Relaxed structures: La4Ti3O12

In La4Ti3O12, a fraction x of the Ti atoms was replaced by Hf. Every composition used one cell of 19 atoms with 3 of these sites, and the atoms and the lattice relaxed.

La4HfTi2O12 (R-3), relaxed in PBEsol (VASP):
{"group": "R-3", "cell": {"a": 5.603, "c": 26.237}, "sites": [["Hf", "3a", 0, 0, 0], ["La", "6c", 0, 0, 0.1359], ["La", "6c", 0, 0, 0.2846], ["O", "18f", 0.0067, 0.5784, 0.877], ["O", "18f", 0.01, 0.435, 0.2904], ["Ti", "6c", 0, 0, 0.4253]]}

La4HfTi2O12 (R-3), relaxed in r2SCAN (VASP):
{"group": "R-3", "cell": {"a": 5.634, "c": 26.488}, "sites": [["Hf", "3a", 0, 0, 0], ["La", "6c", 0, 0, 0.1362], ["La", "6c", 0, 0, 0.2848], ["O", "18f", 0.0048, 0.4278, 0.8774], ["O", "18f", 0.0089, 0.5736, 0.2906], ["Ti", "6c", 0, 0, 0.4248]]}

La4Hf2TiO12 (R-3), relaxed in PBEsol (VASP):
{"group": "R-3", "cell": {"a": 5.696, "c": 26.084}, "sites": [["Hf", "6c", 0, 0, 0.4231], ["La", "6c", 0, 0, 0.137], ["La", "6c", 0, 0, 0.2846], ["O", "18f", 0.0061, 0.4314, 0.7073], ["O", "18f", 0.0206, 0.4254, 0.8771], ["Ti", "3a", 0, 0, 0]]}

La4Hf2TiO12 (R-3), relaxed in r2SCAN (VASP):
{"group": "R-3", "cell": {"a": 5.721, "c": 26.369}, "sites": [["Hf", "6c", 0, 0, 0.4227], ["La", "6c", 0, 0, 0.1374], ["La", "6c", 0, 0, 0.2847], ["O", "18f", 0.0061, 0.5734, 0.7072], ["O", "18f", 0.018, 0.5931, 0.8774], ["Ti", "3a", 0, 0, 0]]}

La4Hf3O12 (R-3), relaxed in HSE06 (VASP):
{"group": "R-3", "cell": {"a": 5.774, "c": 26.691}, "sites": [["Hf", "3a", 0, 0, 0], ["Hf", "6c", 0, 0, 0.423], ["La", "6c", 0, 0, 0.1397], ["La", "6c", 0, 0, 0.2823], ["O", "18f", 0.0036, 0.5827, 0.2916], ["O", "18f", 0.0164, 0.4174, 0.8774]]}

La4Hf3O12 (R-3), relaxed in r2SCAN (VASP):
{"group": "R-3", "cell": {"a": 5.785, "c": 26.671}, "sites": [["Hf", "3a", 0, 0, 0], ["Hf", "6c", 0, 0, 0.4233], ["La", "6c", 0, 0, 0.1392], ["La", "6c", 0, 0, 0.2827], ["O", "18f", 0.0037, 0.4226, 0.2916], ["O", "18f", 0.0168, 0.5975, 0.8772]]}
